Computed properties of Ti5Se2S2 (C2/m)

Ti5Se2S2 was built from Ti5Se4 (I4/m) by replacing 50% of the Se by S in an ordered pattern.

The geometry is from r2SCAN (VASP, 450 eV cutoff) under symmetry constraints. Values from PBEsol (VASP) and the machine-learned potential PET-OMAD-S follow a separate relaxation.

Computing times, on virtual CPUs of a shared Intel Xeon server
Method | k-points | One run
r2SCAN (VASP) | 9×9×9 | not given
r2SCAN (GPAW) | 9×9×9 | 18 min on 8 CPUs
PBEsol (VASP) | 9×9×9 | not given
LAK (VASP) | 9×9×9 | not given
TM (VASP) | 9×9×9 | not given
PET-OMAD-S | n/a | under 1 s on 1 CPU
PBEsol+DMFT (w2dynamics) | 10×10×10 | not given
One run is the wall time to compute the 9-atom cell from scratch, at fixed geometry with those k-points, plus any analysis of its bands, orbitals and charges, which differs between methods. DMFT's k-points and times are for primitive cells, which can have fewer atoms, and one run covers its bands and all the iterations of its loop.

The formation energy's elemental references include the S8 molecule. The density of states is a broadened average over interpolated bands, and can be 20% or more from the value at the Fermi level itself. The k-mesh alone can make changes of about 3% in the density of states, so its trend here is hardly resolved.

data_Ti5Se2S2
_symmetry_space_group_name_H-M 'C2/m'
_symmetry_Int_Tables_number 12
_cell_length_a 13.43
_cell_length_b 3.43
_cell_length_c 9.314
_cell_angle_alpha 90
_cell_angle_beta 133.54
_cell_angle_gamma 90
loop_
_atom_site_label
_atom_site_fract_x
_atom_site_fract_y
_atom_site_fract_z
Ti1 0 0 0
Ti2 0.3681 0 0.0701
Ti3 0.309 0 0.6853
S1 0.2525 0 0.1896
Se1 0.0574 0 0.3409

Property | r2SCAN | PBEsol | PET-OMAD-S
Formation energy (eV/atom) | −1.308 | −1.277 | −1.290
Volume per atom (Å³) | 17.28 | 16.62 | 16.67
Bulk modulus (GPa) | n/a | n/a | 70
Density of states within 0.4 eV of E_F (states/eV per atom) | 0.71 | 0.72 | n/a

It has no band gap in r2SCAN, and the states at the Fermi level are mainly Ti d. The tight-binding model GFN1-xTB has no result, as it failed a test of convergence. Dynamical mean-field theory (PBEsol+DMFT in w2dynamics; U = 3.7 eV and J = 0.57 eV on Ti d; a static U of 3 eV on S p and 3 eV on Se p) describes the paramagnet at 600 K. Such results depend on U and J, and some true Mott insulators stay metals. The paramagnet is a Fermi liquid. It has a mass enhancement of 1.3 and no large unscreened d moment.

At 0 K, PET-OMAD-S finds no imaginary vibration in a supercell of 18 atoms. Its r2SCAN energy of mixing from Ti5Se4 and Ti5S4 in the I4/m structure is −5 meV/atom.